Crystal record: Ta2CdBr6 (C2/m)

Ta2CdBr6 was modelled from V2CdBr6 (C2/m) by replacing V by Ta.

Method
We optimised the atoms and lattice with plane-wave r2SCAN+D3(BJ) in VASP, keeping the symmetry. For comparison we relaxed it with rev-vdW-DF2 (VASP).

Computing times, on virtual CPUs of a shared Intel Xeon server
Method | k-points | One run
r2SCAN+D3(BJ) (VASP) | 9×9×4 | not given
r2SCAN+D3(BJ) (GPAW) | 9×9×4 | 12 min on 8 CPUs
rev-vdW-DF2 (VASP) | 9×9×4 | not given
MGGAC (VASP) | 9×9×4 | not given
HSE06+D3(BJ) (VASP) | 5×5×2 | not given
One run is the wall time to compute the 9-atom cell from scratch, at fixed geometry with those k-points, plus any analysis of its bands, orbitals and charges, which differs between methods.

The formation energy's elemental references include the Br2 molecule. The density of states is a broadened average over interpolated bands, and can be 20% or more from the value at the Fermi level itself.

Properties
Property | Method and value
Formation energy (eV/atom) | r2SCAN+D3(BJ) gives −0.950, rev-vdW-DF2 gives −0.876
Volume per atom (Å³) | r2SCAN+D3(BJ) gives 25.56, rev-vdW-DF2 gives 25.69
Density of states within 0.4 eV of E_F (states/eV per atom) | r2SCAN+D3(BJ) gives 0.40, rev-vdW-DF2 gives 0.34

It has no band gap in r2SCAN+D3(BJ), and the states at the Fermi level are mainly Ta d, Br p and Cd s.

Structure
{"space_group": "C2/m (No. 12)", "abc_angstrom": [15.132, 3.534, 9.006], "angles": [90, 107.21, 90], "sites": [["Ta", "4i", 0.2988, 0, 0.6155], ["Br", "4i", 0.0507, 0, 0.3282], ["Br", "4i", 0.3219, 0, 0.3426], ["Br", "4i", 0.6541, 0, 0.064], ["Cd", "2a", 0, 0, 0]]}